Relaxed structures: Sr2H2ClBr

One point defect at a time was put into Sr2H2ClBr: H vacancy; Br-on-Cl antisite. The perfect cell has 24 atoms. Its lattice was held, and the atoms relaxed.

A neutral H vacancy in Sr2H2ClBr (P4mm), 24-atom cell, spin-polarized, relaxed in PBEsol (GPAW):
{"group": "Imm2", "cell": {"a": 8.22, "b": 8.22, "c": 14.107}, "sites": [["Br", "4d", 0, 0.2503, 0.8232], ["Br", "4d", 0, 0.2516, 0.3235], ["Cl", "4c", 0.2487, 0.5, 0.1703], ["Cl", "4c", 0.2493, 0.5, 0.6712], ["H", "2a", 0, 0, 0.0012], ["H", "2a", 0, 0, 0.5003], ["H", "2b", 0, 0.5, 0.501], ["H", "8e", 0.2491, 0.2508, 0.0007], ["Sr", "4c", 0.2477, 0, 0.4034], ["Sr", "4c", 0.2495, 0, 0.9056], ["Sr", "4d", 0, 0.2472, 0.1008], ["Sr", "4d", 0, 0.2493, 0.599]]}

A neutral Br-on-Cl antisite in Sr2H2ClBr (P4mm), 24-atom cell, relaxed in PBEsol (GPAW):
{"group": "I4mm", "cell": {"a": 8.22, "c": 14.107}, "sites": [["Br", "2a", 0, 0, 0.425], ["Br", "8c", 0.248, 0.248, 0.0737], ["Cl", "2a", 0, 0, 0.9195], ["Cl", "4b", 0, 0.5, 0.4205], ["H", "8d", 0, 0.2497, 0.7497], ["H", "8d", 0, 0.2513, 0.2515], ["Sr", "2a", 0, 0, 0.1577], ["Sr", "2a", 0, 0, 0.6554], ["Sr", "4b", 0, 0.5, 0.1545], ["Sr", "8c", 0.2472, 0.2472, 0.8482]]}
